Ti2PdAu (Pmm2)

The starting structure is that of TiAu (Pmma), with half of the Au replaced by Pd in one ordered arrangement.

The geometry is from PBEsol (Quantum ESPRESSO, 50 Ry cutoff) under symmetry constraints. Values from the machine-learned potential MACE-MPA-0 follow a separate relaxation.

Computing times, on virtual CPUs of a shared server
Method | k-points | One run
PBEsol (Quantum ESPRESSO) | 12×8×7 | 51 s on 8 CPUs
MACE-MPA-0 | n/a | under 1 s on 1 CPU
One run is the wall time to compute the 4-atom cell from scratch, at fixed geometry with those k-points, plus any analysis of its bands, orbitals and charges, which differs between methods.

The density of states is a broadened average over interpolated bands, and can be 20% or more from the value at the Fermi level itself. The k-mesh alone can make changes of about 3% in the density of states, so its trend here is hardly resolved.

The crystal is orthorhombic (Pmm2). Its primitive cell in fractional coordinates:
a, b, c = 2.76, 4.617, 4.9 Å; α, β, γ = 90°, 90°, 90°
Ti 0 0 0.1932
Ti 0 0.5 0.81
Pd 0.5 0.5 0.3169
Au 0.5 0 0.6799

At 0 K, MACE-MPA-0 finds no imaginary vibration in a supercell of 64 atoms.

Method | Formation energy (eV/atom) | Bulk modulus (GPa) | Density of states within 0.4 eV of E_F (states/eV per atom)
PBEsol | −0.495 | n/a | 1.14
MACE-MPA-0 | −0.447 | 151 | n/a